Relaxed structures: La2VMoN4

Biaxial strain was applied to La2VMoN4 in the (0001) plane. Positive strain is tensile. The atoms and the rest of the lattice relaxed, so that the only stress is the imposed one.

La2VMoN4 (P-6m2), relaxed in PBE (VASP):
{"group": "P-6m2", "cell": {"a": 3.114, "c": 11.942}, "sites": [["La", "2i", "2/3", "1/3", 0.2418], ["Mo", "1d", "1/3", "2/3", 0.5], ["N", "2g", 0, 0, 0.3987], ["N", "2h", "1/3", "2/3", 0.097], ["V", "1a", 0, 0, 0]]}

La2VMoN4 (P-6m2), relaxed in rSCAN (VASP):
{"group": "P-6m2", "cell": {"a": 3.091, "c": 11.974}, "sites": [["La", "2i", "2/3", "1/3", 0.2414], ["Mo", "1d", "1/3", "2/3", 0.5], ["N", "2g", 0, 0, 0.3987], ["N", "2h", "1/3", "2/3", 0.0966], ["V", "1a", 0, 0, 0]]}

La2VMoN4 (P-6m2), +1% biaxial strain in the (0001) plane, relaxed in PBEsol (Quantum ESPRESSO):
{"group": "P-6m2", "cell": {"a": 3.097, "c": 11.797}, "sites": [["La", "2i", "2/3", "1/3", 0.2419], ["Mo", "1d", "1/3", "2/3", 0.5], ["N", "2g", 0, 0, 0.3987], ["N", "2h", "1/3", "2/3", 0.0965], ["V", "1a", 0, 0, 0]]}

La2VMoN4 (P-6m2), +1% biaxial strain in the (0001) plane, relaxed in PBE (VASP):
{"group": "P-6m2", "cell": {"a": 3.145, "c": 11.839}, "sites": [["La", "2i", "2/3", "1/3", 0.242], ["Mo", "1d", "1/3", "2/3", 0.5], ["N", "2g", 0, 0, 0.3985], ["N", "2h", "1/3", "2/3", 0.0976], ["V", "1a", 0, 0, 0]]}

La2VMoN4 (P-6m2), +2% biaxial strain in the (0001) plane, relaxed in PBEsol (Quantum ESPRESSO):
{"group": "P-6m2", "cell": {"a": 3.127, "c": 11.693}, "sites": [["La", "2i", "2/3", "1/3", 0.242], ["Mo", "1d", "1/3", "2/3", 0.5], ["N", "2g", 0, 0, 0.3986], ["N", "2h", "1/3", "2/3", 0.097], ["V", "1a", 0, 0, 0]]}

La2VMoN4 (P-6m2), +2% biaxial strain in the (0001) plane, relaxed in PBE (VASP):
{"group": "P-6m2", "cell": {"a": 3.176, "c": 11.727}, "sites": [["La", "2i", "2/3", "1/3", 0.2423], ["Mo", "1d", "1/3", "2/3", 0.5], ["N", "2g", 0, 0, 0.3983], ["N", "2h", "1/3", "2/3", 0.0982], ["V", "1a", 0, 0, 0]]}

La2VMoN4 (P-6m2), +3% biaxial strain in the (0001) plane, relaxed in PBEsol (Quantum ESPRESSO):
{"group": "P-6m2", "cell": {"a": 3.158, "c": 11.586}, "sites": [["La", "2i", "2/3", "1/3", 0.2423], ["Mo", "1d", "1/3", "2/3", 0.5], ["N", "2g", 0, 0, 0.3984], ["N", "2h", "1/3", "2/3", 0.0976], ["V", "1a", 0, 0, 0]]}

La2VMoN4 (P-6m2), +3% biaxial strain in the (0001) plane, relaxed in PBE (VASP):
{"group": "P-6m2", "cell": {"a": 3.207, "c": 11.619}, "sites": [["La", "2i", "2/3", "1/3", 0.2424], ["Mo", "1d", "1/3", "2/3", 0.5], ["N", "2g", 0, 0, 0.398], ["N", "2h", "1/3", "2/3", 0.0989], ["V", "1a", 0, 0, 0]]}

La2VMoN4 (P-6m2), +3% biaxial strain in the (0001) plane, relaxed in rSCAN (VASP):
{"group": "P-6m2", "cell": {"a": 3.183, "c": 11.651}, "sites": [["La", "2i", "2/3", "1/3", 0.2422], ["Mo", "1d", "1/3", "2/3", 0.5], ["N", "2g", 0, 0, 0.398], ["N", "2h", "1/3", "2/3", 0.0987], ["V", "1a", 0, 0, 0]]}

La2VMoN4 (P-6m2), +3% biaxial strain in the (0001) plane, other dimensions held, relaxed in PBEsol (Quantum ESPRESSO):
{"group": "P-6m2", "cell": {"a": 3.158, "c": 11.887}, "sites": [["La", "2i", "2/3", "1/3", 0.2418], ["Mo", "1d", "1/3", "2/3", 0.5], ["N", "2g", 0, 0, 0.3991], ["N", "2h", "1/3", "2/3", 0.097], ["V", "1a", 0, 0, 0]]}

La2VMoN4 (P-6m2), +3% biaxial strain in the (0001) plane, other dimensions held, relaxed in PBE (VASP):
{"group": "P-6m2", "cell": {"a": 3.207, "c": 11.942}, "sites": [["La", "2i", "2/3", "1/3", 0.242], ["Mo", "1d", "1/3", "2/3", 0.5], ["N", "2g", 0, 0, 0.3989], ["N", "2h", "1/3", "2/3", 0.0982], ["V", "1a", 0, 0, 0]]}
